Relaxed structures: WP2

A uniaxial stress strained WP2 along [010]. Positive strain is tensile. The atoms and the rest of the lattice relaxed, so that the only stress is the imposed one.

WP2 (C2/m), -1.6% uniaxial strain along [010], relaxed in PBEsol (GPAW):
{"group": "C2/m", "cell": {"a": 8.478, "b": 3.101, "c": 7.484, "beta": 119.15}, "sites": [["P", "4i", 0.1021, 0.5, 0.3998], ["P", "4i", 0.138, 0, 0.024], ["W", "4i", 0.1575, 0, 0.7064]]}

WP2 (C2/m), -0.8% uniaxial strain along [010], relaxed in PBEsol (GPAW):
{"group": "C2/m", "cell": {"a": 8.473, "b": 3.126, "c": 7.468, "beta": 119.18}, "sites": [["P", "4i", 0.1017, 0.5, 0.3996], ["P", "4i", 0.1383, 0, 0.0243], ["W", "4i", 0.1575, 0, 0.7062]]}

WP2 (C2/m), +0.8% uniaxial strain along [010], relaxed in PBEsol (GPAW):
{"group": "C2/m", "cell": {"a": 8.463, "b": 3.176, "c": 7.439, "beta": 119.23}, "sites": [["P", "4i", 0.1007, 0.5, 0.399], ["P", "4i", 0.1389, 0, 0.0251], ["W", "4i", 0.1575, 0, 0.7059]]}

WP2 (C2/m), +1.6% uniaxial strain along [010], relaxed in PBEsol (GPAW):
{"group": "C2/m", "cell": {"a": 8.457, "b": 3.201, "c": 7.424, "beta": 119.26}, "sites": [["P", "4i", 0.1002, 0.5, 0.3987], ["P", "4i", 0.1392, 0, 0.0255], ["W", "4i", 0.1575, 0, 0.7057]]}

WP2 (C2/m), +1.6% uniaxial strain along [010], other dimensions held, relaxed in PBEsol (GPAW):
{"group": "C2/m", "cell": {"a": 8.467, "b": 3.201, "c": 7.452, "beta": 119.21}, "sites": [["P", "4i", 0.1003, 0.5, 0.399], ["P", "4i", 0.1394, 0, 0.0256], ["W", "4i", 0.1575, 0, 0.7058]]}
